Tetragonal PbBi2Ta2O9 from first principles

PbBi2Ta2O9 was modelled from BaBi2Ta2O9 (I4/mmm) by replacing Ba by Pb.

We optimised the atoms and lattice with plane-wave r2SCAN in VASP, keeping the symmetry. We then ran the hybrid HSE06 (VASP) on the result. For comparison we relaxed it with PBEsol (VASP) and the machine-learned potential SevenNet-l3i5.

Computing times, on virtual CPUs of a shared Intel Xeon server
Method | k-points | One run
r2SCAN (VASP) | 6×6×6 | 4.6 min on 2 CPUs
PBEsol (VASP) | 6×6×6 | 4.5 min on 1 CPU
MN15-L (VASP) | 6×6×6 | 19 min on 4 CPUs
SCAN (VASP) | 6×6×6 | 2.6 min on 4 CPUs
HSE06 (VASP) | 4×4×4 | 31 min on 16 CPUs
SevenNet-l3i5 | n/a | under 1 s on 1 CPU
One run is the wall time to compute the 14-atom cell from scratch, at fixed geometry with those k-points, plus any analysis of its bands, orbitals and charges, which differs between methods.

A machine-learned potential finds that this structure, once disturbed, distorts and gains at least 21 meV per atom. Spin-orbit coupling is left out of the properties listed below, though the crystal holds Bi and Pb. Optical values are for the mean permittivity over polarisations, from direct transitions, broadened by 0.1 eV or more, and lack excitons, local fields and phonons. They have a k-mesh of their own (8×8×8), which can leave them a few per cent off. For HSE06 they come from the transitions of r2SCAN, all moved by the difference between the direct gaps, which can jump by a few tenths of an eV where that gap changes its k-point or its bands. The onset of absorption is not the band gap. In tests on known crystals, it was typically 23% too low in PBEsol and 8% too low in r2SCAN, but 9% too high with the hybrid HSE06. In tests on transparent crystals, the index at 589 nm was typically 11% too high in PBEsol and 6% too high in r2SCAN, and 3 or 4% off with the hybrid HSE06. In tests on known crystals, the index and extinction at 193 nm were typically 0.1 off, and at times 0.6. A method whose gap is too narrow can find absorption in a crystal that is really transparent at that wavelength.

The crystal is tetragonal, I4/mmm (No. 139), with a = 3.918 Å, c = 24.778 Å. Its sites are O 2b (0, 0, 1/2), 4d (0, 1/2, 1/4), 4e (0, 0, 0.3367), 8g (0, 1/2, 0.0798); Pb 2a (0, 0, 0); Ta 4e (0, 0, 0.4124); Bi 4e (0, 0, 0.2007). Ta has 6 O at 1.88 to 2.17 Å; Bi has 4 O at 2.31 Å.

Property | r2SCAN | HSE06 | PBEsol | SevenNet-l3i5
Band gap (eV) | 2.23 | 2.96 | 1.92 | n/a
Formation energy (eV/atom) | −2.270 | n/a | −2.142 | −2.055
Volume per atom (Å³) | 13.59 | n/a | 13.44 | 13.98
Onset of strong absorption (10 per μm), in eV | 3.96 | 4.74 | 3.47 | n/a
Reflectance at 589 nm (%) | 19.4 | 17.3 | 22.8 | n/a
Refractive index at 589 nm | 2.57 | 2.42 | 2.83 | n/a
Extinction coefficient at 193 nm | 1.91 | 1.80 | 2.25 | n/a

In r2SCAN the gap is indirect; the valence edge is mainly O p and Pb s; the conduction edge is mainly Bi p.

At 0 K, PBEsol finds it unstable against strain.